CaLaYAg (P4mm)

The starting structure is a calculated one from the Alexandria database (agm005193719).

r2SCAN: meta-GGA DFT (our DFT code), gave the structure
HSE06: hybrid DFT (our DFT code), at the r2SCAN geometry
PBEsol: plane-wave DFT (our DFT code), relaxed for itself
SevenNet-l3i5: machine-learned potential, relaxed for itself

Computing times, on virtual CPUs of a shared AMD EPYC server
Method | k-points | One run
r2SCAN (our DFT code) | 10×10×4 | 46 s on 1 CPU
r2SCAN (VASP) | 10×10×4 | not given
PBEsol (our DFT code) | 10×10×4 | 38 s on 1 CPU
r2SCAN+D3(BJ)-ATM (our DFT code) | 10×10×4 | 1.8 min on 1 CPU
HSE06 (our DFT code) | 10×10×4 | 72 s on 6 CPUs
SevenNet-l3i5 | n/a | under 1 s on 1 CPU
One run is the wall time to compute the 4-atom cell from scratch, at fixed geometry with those k-points, plus any analysis of its bands, orbitals and charges, which differs between methods.

HSE06 tends to make a metal's bands too wide and its moments too large, so a GGA is often nearer to measurement. The density of states is a broadened average over interpolated bands, and can be 20% or more from the value at the Fermi level itself.

Property | Method and value
Formation energy (eV/atom) | r2SCAN gives −0.124, PBEsol gives −0.124, SevenNet-l3i5 gives −0.159
Volume per atom (Å³) | r2SCAN gives 31.53, PBEsol gives 29.37, SevenNet-l3i5 gives 31.32
Bulk modulus (GPa) | PBEsol gives 34, SevenNet-l3i5 gives 34
Density of states at E_F (states/eV per atom) | r2SCAN gives 1.24, HSE06 gives 0.97, PBEsol gives 1.24
Shear modulus (GPa) | PBEsol gives 16, SevenNet-l3i5 gives 14
Debye temperature from elasticity (K) | PBEsol gives 186, SevenNet-l3i5 gives 178
Highest phonon at Γ (cm⁻¹) | PBEsol gives 153, SevenNet-l3i5 gives 145

It has no band gap in r2SCAN. It has none in HSE06 either. GAM in the program VASP disagrees on the density of states at E_F, giving 1.60 states/eV per atom.

At 0 K, PBEsol finds no imaginary vibration at the zone centre.

The crystal is tetragonal (P4mm). Its primitive cell in POSCAR format:
CaLaYAg
1.0
3.6165 0 0
0 3.6165 0
0 0 9.6414
Ca Y Ag La
1 1 1 1
Direct
0 0 0.9939
0 0 0.6107
0.5 0.5 0.7895
0.5 0.5 0.3276